IrNi7Si8 (Cm)

The starting structure is that of NiSi (Pnma), with 1/8 of the Ni replaced by Ir in one ordered arrangement.

PBEsol: plane-wave DFT (VASP), gave the structure
PET-OMat-S: machine-learned potential, relaxed for itself

Computing times, on virtual CPUs of a shared server
Method | k-points | One run
PBEsol (VASP) | 6×6×6 | not given
SCAN (GPAW) | 6×6×6 | 34 min on 8 CPUs
PET-OMat-S | n/a | under 1 s on 1 CPU
One run is the wall time to compute the 16-atom cell from scratch, at fixed geometry with those k-points, plus any analysis of its bands, orbitals and charges, which differs between methods.

The density of states is a broadened average over interpolated bands, and can be 20% or more from the value at the Fermi level itself. The properties listed below are for a state with no moment on Ni.

The crystal is monoclinic (Cm). Its primitive cell in extended XYZ format, in Å:
16
Lattice="2.5576 -5.598 0.0006 6.1546 -0.0007 0.0006 -0.0088 0.0057 5.6485" pbc="T T T"
Si 6.851 -4.403 3.374
Si 3.121 -4 2.377
Si 4.661 -2.995 5.127
Si 5.309 -5.459 0.426
Si 2.476 -1.591 3.266
Si 4.935 -1.177 2.377
Si 0.276 -0.177 5.205
Si 7.171 -2.561 0.426
Ni 4.539 -4.961 3.907
Ni 2.418 -3.499 4.577
Ni 7.604 -4.887 1.071
Ni 6.399 -2.067 3.907
Ni 1.036 -0.666 1.775
Ni 4.187 -0.745 4.577
Ni 3.22 -2.069 1.05
Ir 5.425 -3.486 1.754

At 0 K, PET-OMat-S finds no imaginary vibration at the zone centre.

Property | Method and value
Formation energy (eV/atom) | PBEsol gives −0.615, PET-OMat-S gives −0.511
Volume per atom (Å³) | PBEsol gives 12.16, PET-OMat-S gives 12.46
Bulk modulus (GPa) | PET-OMat-S gives 170
Density of states within 0.4 eV of E_F (states/eV per atom) | PBEsol gives 0.27

It has no band gap in PBEsol, and the states at the Fermi level are mainly Ni d. The tight-binding model GFN1-xTB disagrees on the volume per atom, giving 14.06 Å³.